Relaxed structures: CdSe

In CdSe, one Cd atom in 18 was replaced by Zn, Ga or Bi. All runs used one cell of 36 atoms, in which the atoms and the lattice relaxed.

CdSe (P63mc), relaxed in r2SCAN+rVV10:
{"group": "P6_3mc", "cell": {"a": 4.316, "c": 7.043}, "sites": [["Cd", "2b", "1/3", "2/3", 0.0006], ["Se", "2b", "1/3", "2/3", 0.3762]]}

CdSe (P63mc), relaxed in HISS:
{"group": "P6_3mc", "cell": {"a": 4.322, "c": 7.049}, "sites": [["Cd", "2b", "1/3", "2/3", 0.9996], ["Se", "2b", "1/3", "2/3", 0.6236]]}

Zn substituting for Cd in CdSe (P63mc), 1 in 18, relaxed in r2SCAN:
{"group": "R3m", "cell": {"a": 12.961, "c": 21.152}, "sites": [["Cd", "3a", 0, 0, 0.1106], ["Cd", "3a", 0, 0, 0.7784], ["Cd", "9b", 0.1099, 0.2198, 0.2798], ["Cd", "9b", 0.1099, 0.2199, 0.6084], ["Cd", "9b", 0.1106, 0.5553, 0.6108], ["Cd", "18c", 0.0026, 0.3355, 0.1111], ["Se", "3a", 0, 0, 0.3268], ["Se", "3a", 0, 0, 0.653], ["Se", "3a", 0, 0, 0.9855], ["Se", "9b", 0.1046, 0.2092, 0.4825], ["Se", "9b", 0.11, 0.555, 0.4853], ["Se", "9b", 0.1108, 0.2216, 0.1539], ["Se", "18c", 0.0006, 0.3348, 0.3187], ["Zn", "3a", 0, 0, 0.4442]]}

Zn substituting for Cd in CdSe (P63mc), 1 in 18, relaxed in PBEsol:
{"group": "R3m", "cell": {"a": 12.849, "c": 20.982}, "sites": [["Cd", "3a", 0, 0, 0.1106], ["Cd", "3a", 0, 0, 0.7784], ["Cd", "9b", 0.1099, 0.2198, 0.2797], ["Cd", "9b", 0.11, 0.22, 0.6084], ["Cd", "9b", 0.1106, 0.5553, 0.6108], ["Cd", "18c", 0.0025, 0.3354, 0.111], ["Se", "3a", 0, 0, 0.3267], ["Se", "3a", 0, 0, 0.653], ["Se", "3a", 0, 0, 0.9855], ["Se", "9b", 0.1048, 0.2096, 0.4826], ["Se", "9b", 0.11, 0.555, 0.4853], ["Se", "9b", 0.1108, 0.2216, 0.1539], ["Se", "18c", 0.0006, 0.3348, 0.3187], ["Zn", "3a", 0, 0, 0.4443]]}

Zn substituting for Cd in CdSe (P63mc), 1 in 18, relaxed in r2SCAN+rVV10:
{"group": "R3m", "cell": {"a": 12.889, "c": 21.049}, "sites": [["Cd", "3a", 0, 0, 0.1105], ["Cd", "3a", 0, 0, 0.7784], ["Cd", "9b", 0.1098, 0.2196, 0.2798], ["Cd", "9b", 0.1099, 0.2199, 0.6082], ["Cd", "9b", 0.1105, 0.5553, 0.6108], ["Cd", "18c", 0.0025, 0.3355, 0.1111], ["Se", "3a", 0, 0, 0.3269], ["Se", "3a", 0, 0, 0.6531], ["Se", "3a", 0, 0, 0.9855], ["Se", "9b", 0.1046, 0.2091, 0.4825], ["Se", "9b", 0.1099, 0.555, 0.4854], ["Se", "9b", 0.1108, 0.2215, 0.154], ["Se", "18c", 0.0007, 0.3349, 0.3187], ["Zn", "3a", 0, 0, 0.4442]]}

Zn substituting for Cd in CdSe (P63mc), 1 in 18, relaxed in HISS:
{"group": "R3m", "cell": {"a": 12.909, "c": 21.068}, "sites": [["Cd", "3a", 0, 0, 0.1107], ["Cd", "3a", 0, 0, 0.7782], ["Cd", "9b", 0.11, 0.2199, 0.2796], ["Cd", "9b", 0.1101, 0.2201, 0.6087], ["Cd", "9b", 0.1107, 0.5554, 0.6108], ["Cd", "18c", 0.0024, 0.3353, 0.1111], ["Se", "3a", 0, 0, 0.3263], ["Se", "3a", 0, 0, 0.6529], ["Se", "3a", 0, 0, 0.9855], ["Se", "9b", 0.105, 0.2101, 0.4828], ["Se", "9b", 0.1101, 0.5551, 0.4853], ["Se", "9b", 0.1108, 0.2216, 0.1538], ["Se", "18c", 0.0005, 0.3346, 0.3187], ["Zn", "3a", 0, 0, 0.4443]]}

Ga substituting for Cd in CdSe (P63mc), 1 in 18, relaxed in r2SCAN (doubtful: the k-mesh, or the interpolation on it, may be too coarse):
{"group": "R3m", "cell": {"a": 13.006, "c": 21.238}, "sites": [["Cd", "3a", 0, 0, 0.4444], ["Cd", "3a", 0, 0, 0.7775], ["Cd", "9b", 0.1107, 0.2214, 0.2769], ["Cd", "9b", 0.1108, 0.2216, 0.9452], ["Cd", "9b", 0.111, 0.222, 0.6107], ["Cd", "18c", 0.0007, 0.3335, 0.7775], ["Ga", "3a", 0, 0, 0.1113], ["Se", "3a", 0, 0, 0.3192], ["Se", "3a", 0, 0, 0.6525], ["Se", "3a", 0, 0, 0.9917], ["Se", "9b", 0.1062, 0.2125, 0.1503], ["Se", "9b", 0.1109, 0.5554, 0.1522], ["Se", "9b", 0.1109, 0.2218, 0.8199], ["Se", "18c", 0.0001, 0.3336, 0.9854]]}

Ga substituting for Cd in CdSe (P63mc), 1 in 18, relaxed in PBEsol (doubtful: the k-mesh, or the interpolation on it, may be too coarse):
{"group": "R3m", "cell": {"a": 12.906, "c": 21.025}, "sites": [["Cd", "3a", 0, 0, 0.1111], ["Cd", "3a", 0, 0, 0.7775], ["Cd", "9b", 0.1106, 0.2213, 0.6101], ["Cd", "9b", 0.1109, 0.2217, 0.944], ["Cd", "9b", 0.111, 0.2219, 0.2791], ["Cd", "18c", 0.0005, 0.3344, 0.7775], ["Ga", "3a", 0, 0, 0.4451], ["Se", "3a", 0, 0, 0.3251], ["Se", "3a", 0, 0, 0.6521], ["Se", "3a", 0, 0, 0.9859], ["Se", "9b", 0.1067, 0.2134, 0.4832], ["Se", "9b", 0.1108, 0.2217, 0.1536], ["Se", "9b", 0.111, 0.5555, 0.4853], ["Se", "18c", 0.0006, 0.3334, 0.6519]]}

Ga substituting for Cd in CdSe (P63mc), 1 in 18, relaxed in r2SCAN+rVV10 (doubtful: the k-mesh, or the interpolation on it, may be too coarse):
{"group": "R3m", "cell": {"a": 12.934, "c": 21.136}, "sites": [["Cd", "3a", 0, 0, 0.1107], ["Cd", "3a", 0, 0, 0.7777], ["Cd", "9b", 0.1107, 0.2213, 0.2784], ["Cd", "9b", 0.1107, 0.2215, 0.6102], ["Cd", "9b", 0.111, 0.222, 0.944], ["Cd", "18c", 0.0007, 0.3336, 0.1108], ["Ga", "3a", 0, 0, 0.4447], ["Se", "3a", 0, 0, 0.3253], ["Se", "3a", 0, 0, 0.6526], ["Se", "3a", 0, 0, 0.9858], ["Se", "9b", 0.1061, 0.2123, 0.4836], ["Se", "9b", 0.1108, 0.5554, 0.4855], ["Se", "9b", 0.1109, 0.2218, 0.1533], ["Se", "18c", 0.0001, 0.3336, 0.3188]]}

Bi substituting for Cd in CdSe (P63mc), 1 in 18, relaxed in r2SCAN (doubtful: the k-mesh, or the interpolation on it, may be too coarse):
{"group": "R3m", "cell": {"a": 13.076, "c": 21.489}, "sites": [["Bi", "3a", 0, 0, 0.1037], ["Cd", "3a", 0, 0, 0.4453], ["Cd", "3a", 0, 0, 0.7775], ["Cd", "9b", 0.104, 0.552, 0.6071], ["Cd", "9b", 0.1095, 0.5548, 0.9494], ["Cd", "9b", 0.1106, 0.2212, 0.6109], ["Cd", "18c", 0.0005, 0.3354, 0.1106], ["Se", "3a", 0, 0, 0.3209], ["Se", "3a", 0, 0, 0.6528], ["Se", "3a", 0, 0, 0.9708], ["Se", "9b", 0.1006, 0.5503, 0.8242], ["Se", "9b", 0.1099, 0.5549, 0.4836], ["Se", "9b", 0.1109, 0.2219, 0.4865], ["Se", "18c", 0.0022, 0.3345, 0.6533]]}

Bi substituting for Cd in CdSe (P63mc), 1 in 18, relaxed in PBEsol (doubtful: the k-mesh, or the interpolation on it, may be too coarse):
{"group": "R3m", "cell": {"a": 12.975, "c": 21.28}, "sites": [["Bi", "3a", 0, 0, 0.107], ["Cd", "3a", 0, 0, 0.4446], ["Cd", "3a", 0, 0, 0.7774], ["Cd", "9b", 0.1046, 0.5523, 0.608], ["Cd", "9b", 0.1093, 0.5547, 0.9492], ["Cd", "9b", 0.1104, 0.2208, 0.6104], ["Cd", "18c", 0.0028, 0.3339, 0.4436], ["Se", "3a", 0, 0, 0.3201], ["Se", "3a", 0, 0, 0.6527], ["Se", "3a", 0, 0, 0.9731], ["Se", "9b", 0.098, 0.549, 0.824], ["Se", "9b", 0.1105, 0.5553, 0.4842], ["Se", "9b", 0.1108, 0.2216, 0.486], ["Se", "18c", 0.0022, 0.3339, 0.6529]]}

Bi substituting for Cd in CdSe (P63mc), 1 in 18, relaxed in r2SCAN+rVV10 (doubtful: the k-mesh, or the interpolation on it, may be too coarse):
{"group": "R3m", "cell": {"a": 12.987, "c": 21.409}, "sites": [["Bi", "3a", 0, 0, 0.1005], ["Cd", "3a", 0, 0, 0.4462], ["Cd", "3a", 0, 0, 0.7778], ["Cd", "9b", 0.1029, 0.5514, 0.6061], ["Cd", "9b", 0.1098, 0.5549, 0.9499], ["Cd", "9b", 0.1107, 0.2213, 0.6112], ["Cd", "18c", 0.0001, 0.3317, 0.444], ["Se", "3a", 0, 0, 0.3221], ["Se", "3a", 0, 0, 0.6532], ["Se", "3a", 0, 0, 0.9674], ["Se", "9b", 0.1027, 0.5514, 0.825], ["Se", "9b", 0.1091, 0.5546, 0.4829], ["Se", "9b", 0.111, 0.5555, 0.1537], ["Se", "18c", 0.0024, 0.3349, 0.6536]]}
